Relaxed structures: VSnS2Se2

Biaxial strain was applied to VSnS2Se2 in the (0001) plane. Positive strain is tensile. The atoms and the rest of the lattice relaxed, so that the only stress is the imposed one.

VSnS2Se2 (P3m1), -1.6% biaxial strain in the (0001) plane, spin-polarized, relaxed in PBE+D3(BJ) (GPAW):
{"group": "P3m1", "cell": {"a": 3.498, "c": 11.708}, "sites": [["S", "1b", "1/3", "2/3", 0.1182], ["S", "1b", "1/3", "2/3", 0.6347], ["Se", "1c", "2/3", "1/3", 0.3574], ["Se", "1c", "2/3", "1/3", 0.8771], ["Sn", "1a", 0, 0, 0.5029], ["V", "1a", 0, 0, 0.0096]]}

VSnS2Se2 (P3m1), -0.8% biaxial strain in the (0001) plane, spin-polarized, relaxed in PBE+D3(BJ) (GPAW):
{"group": "P3m1", "cell": {"a": 3.526, "c": 11.634}, "sites": [["S", "1b", "1/3", "2/3", 0.1176], ["S", "1b", "1/3", "2/3", 0.635], ["Se", "1c", "2/3", "1/3", 0.3577], ["Se", "1c", "2/3", "1/3", 0.877], ["Sn", "1a", 0, 0, 0.5031], ["V", "1a", 0, 0, 0.0096]]}

VSnS2Se2 (P3m1), +0.8% biaxial strain in the (0001) plane, spin-polarized, relaxed in PBE+D3(BJ) (GPAW):
{"group": "P3m1", "cell": {"a": 3.583, "c": 11.427}, "sites": [["S", "1b", "1/3", "2/3", 0.1162], ["S", "1b", "1/3", "2/3", 0.6368], ["Se", "1c", "2/3", "1/3", 0.3581], ["Se", "1c", "2/3", "1/3", 0.8761], ["Sn", "1a", 0, 0, 0.504], ["V", "1a", 0, 0, 0.0088]]}

VSnS2Se2 (P3m1), +1.6% biaxial strain in the (0001) plane, spin-polarized, relaxed in PBE+D3(BJ) (GPAW):
{"group": "P3m1", "cell": {"a": 3.611, "c": 11.315}, "sites": [["S", "1b", "1/3", "2/3", 0.1153], ["S", "1b", "1/3", "2/3", 0.638], ["Se", "1c", "2/3", "1/3", 0.3583], ["Se", "1c", "2/3", "1/3", 0.8755], ["Sn", "1a", 0, 0, 0.5047], ["V", "1a", 0, 0, 0.0082]]}

VSnS2Se2 (P3m1), +1.6% biaxial strain in the (0001) plane, other dimensions held, spin-polarized, relaxed in PBE+D3(BJ) (GPAW):
{"group": "P3m1", "cell": {"a": 3.611, "c": 11.542}, "sites": [["S", "1b", "1/3", "2/3", 0.1141], ["S", "1b", "1/3", "2/3", 0.6348], ["Se", "1c", "2/3", "1/3", 0.3601], ["Se", "1c", "2/3", "1/3", 0.878], ["Sn", "1a", 0, 0, 0.504], ["V", "1a", 0, 0, 0.009]]}
